Relaxed structures: KCuCl2

Biaxial strain was applied to KCuCl2 in the (0001) plane. Positive strain is tensile. Indices refer to the conventional cell of the ordered crystal (R-3m). The atoms and the rest of the lattice relaxed, so that the only stress is the imposed one.

KCuCl2 (R-3m), relaxed in r2SCAN (our DFT code):
{"group": "R-3m", "cell": {"a": 4.774, "c": 21.488}, "sites": [["Cl", "6c", 0, 0, 0.4026], ["Cu", "3b", 0, 0, 0.5], ["K", "3a", 0, 0, 0]]}

KCuCl2 (R-3m), relaxed in LDA (our DFT code):
{"group": "R-3m", "cell": {"a": 4.65, "c": 20.563}, "sites": [["Cl", "6c", 0, 0, 0.4003], ["Cu", "3b", 0, 0, 0.5], ["K", "3a", 0, 0, 0]]}

KCuCl2 (R-3m), relaxed in WC (SIESTA):
{"group": "R-3m", "cell": {"a": 4.795, "c": 21.11}, "sites": [["Cl", "6c", 0, 0, 0.4005], ["Cu", "3b", 0, 0, 0.5], ["K", "3a", 0, 0, 0]]}

KCuCl2 (R-3m), -1% biaxial strain in the (0001) plane, relaxed in r2SCAN (our DFT code):
{"group": "R-3m", "cell": {"a": 4.726, "c": 21.665}, "sites": [["Cl", "6c", 0, 0, 0.4034], ["Cu", "3b", 0, 0, 0.5], ["K", "3a", 0, 0, 0]]}

KCuCl2 (R-3m), -1% biaxial strain in the (0001) plane, relaxed in PBEsol (VASP):
{"group": "R-3m", "cell": {"a": 4.785, "c": 21.08}, "sites": [["Cl", "6c", 0, 0, 0.4015], ["Cu", "3b", 0, 0, 0.5], ["K", "3a", 0, 0, 0]]}

KCuCl2 (R-3m), -1% biaxial strain in the (0001) plane, relaxed in WC (SIESTA):
{"group": "R-3m", "cell": {"a": 4.742, "c": 21.335}, "sites": [["Cl", "6c", 0, 0, 0.4015], ["Cu", "3b", 0, 0, 0.5], ["K", "3a", 0, 0, 0]]}

KCuCl2 (R-3m), +1% biaxial strain in the (0001) plane, relaxed in r2SCAN (our DFT code):
{"group": "R-3m", "cell": {"a": 4.821, "c": 21.317}, "sites": [["Cl", "6c", 0, 0, 0.4019], ["Cu", "3b", 0, 0, 0.5], ["K", "3a", 0, 0, 0]]}

KCuCl2 (R-3m), +1% biaxial strain in the (0001) plane, relaxed in PBEsol (VASP):
{"group": "R-3m", "cell": {"a": 4.882, "c": 20.722}, "sites": [["Cl", "6c", 0, 0, 0.3998], ["Cu", "3b", 0, 0, 0.5], ["K", "3a", 0, 0, 0]]}

KCuCl2 (R-3m), +1% biaxial strain in the (0001) plane, relaxed in WC (SIESTA):
{"group": "R-3m", "cell": {"a": 4.838, "c": 20.933}, "sites": [["Cl", "6c", 0, 0, 0.3997], ["Cu", "3b", 0, 0, 0.5], ["K", "3a", 0, 0, 0]]}

KCuCl2 (R-3m), +2% biaxial strain in the (0001) plane, relaxed in r2SCAN (our DFT code):
{"group": "R-3m", "cell": {"a": 4.869, "c": 21.145}, "sites": [["Cl", "6c", 0, 0, 0.4011], ["Cu", "3b", 0, 0, 0.5], ["K", "3a", 0, 0, 0]]}

KCuCl2 (R-3m), +2% biaxial strain in the (0001) plane, relaxed in PBEsol (VASP):
{"group": "R-3m", "cell": {"a": 4.93, "c": 20.551}, "sites": [["Cl", "6c", 0, 0, 0.399], ["Cu", "3b", 0, 0, 0.5], ["K", "3a", 0, 0, 0]]}

KCuCl2 (R-3m), +2% biaxial strain in the (0001) plane, relaxed in LDA (our DFT code):
{"group": "R-3m", "cell": {"a": 4.742, "c": 20.172}, "sites": [["Cl", "6c", 0, 0, 0.3983], ["Cu", "3b", 0, 0, 0.5], ["K", "3a", 0, 0, 0]]}

KCuCl2 (R-3m), +2% biaxial strain in the (0001) plane, relaxed in WC (SIESTA):
{"group": "R-3m", "cell": {"a": 4.886, "c": 20.745}, "sites": [["Cl", "6c", 0, 0, 0.3988], ["Cu", "3b", 0, 0, 0.5], ["K", "3a", 0, 0, 0]]}

KCuCl2 (R-3m), +2% biaxial strain in the (0001) plane, other dimensions held, relaxed in r2SCAN (our DFT code):
{"group": "R-3m", "cell": {"a": 4.869, "c": 21.49}, "sites": [["Cl", "6c", 0, 0, 0.4025], ["Cu", "3b", 0, 0, 0.5], ["K", "3a", 0, 0, 0]]}

KCuCl2 (R-3m), +2% biaxial strain in the (0001) plane, other dimensions held, relaxed in PBEsol (VASP):
{"group": "R-3m", "cell": {"a": 4.93, "c": 20.9}, "sites": [["Cl", "6c", 0, 0, 0.4005], ["Cu", "3b", 0, 0, 0.5], ["K", "3a", 0, 0, 0]]}

KCuCl2 (R-3m), +2% biaxial strain in the (0001) plane, other dimensions held, relaxed in WC (SIESTA):
{"group": "R-3m", "cell": {"a": 4.886, "c": 21.136}, "sites": [["Cl", "6c", 0, 0, 0.4004], ["Cu", "3b", 0, 0, 0.5], ["K", "3a", 0, 0, 0]]}
